Crystal record: Ru3OsAl4 (Im-3m)

This crystal was derived from OsAl (Pm-3m) by replacing 75% of the Os by Ru in an ordered pattern.

The geometry is from PBEsol (VASP, 450 eV cutoff) under symmetry constraints. Values from the machine-learned potential PET-OMAD-S follow a separate relaxation.

Computing times, on virtual CPUs of a shared Intel Xeon server
Method | k-points | One run
PBEsol (VASP) | 8×8×8 | 39 s on 1 CPU
LAK (VASP) | 8×8×8 | 1.9 min on 1 CPU
PET-OMAD-S | n/a | under 1 s on 1 CPU
One run is the wall time to compute the 8-atom cell from scratch, at fixed geometry with those k-points, plus any analysis of its bands, orbitals and charges, which differs between methods.

The thermal expansion is from quasi-harmonic theory to first order, for the perfect crystal. Against 85 measured crystals, PBEsol's mean coefficient was typically 8% off in insulators and 12% in metals, mostly too low, and one time in ten a quarter off or more. The phonons were computed in supercells, with k-meshes of their own and a smearing of 0.3 eV. The learned potential's expansion is only a rough guide: typically 10% off PBEsol's, and at times a third or more. A metal's electrons add a small part, which the learned potential leaves out. The heat capacity is that of harmonic phonons and any free electrons at the static lattice, with the work of expansion. Against 97 measured crystals, PBEsol's heat capacity was typically 1.5% off, and one time in ten 5% or more.

data_Ru3OsAl4
_symmetry_space_group_name_H-M 'Im-3m'
_symmetry_Int_Tables_number 229
_cell_length_a 5.963
_cell_length_b 5.963
_cell_length_c 5.963
_cell_angle_alpha 90
_cell_angle_beta 90
_cell_angle_gamma 90
loop_
_atom_site_label
_atom_site_fract_x
_atom_site_fract_y
_atom_site_fract_z
Al1 0.25 0.25 0.25
Ru1 0 0 0.5
Os1 0 0 0

Formation energy (eV/atom): PBEsol gives −0.566, PET-OMAD-S gives −0.558
Volume per atom (Å³): PBEsol gives 13.25, PET-OMAD-S gives 13.22
Mean linear thermal expansion coefficient at 300 K (10⁻⁶/K): PBEsol gives 7.76, PET-OMAD-S gives 7.85
Heat capacity at constant pressure at 300 K (J/(K·mol of atoms)): PBEsol gives 23.0, PET-OMAD-S gives 22.5

It has no band gap in PBEsol, and the states at the Fermi level are mainly Ru d and Os d.

At 0 K, PBEsol finds no imaginary vibration at the zone centre.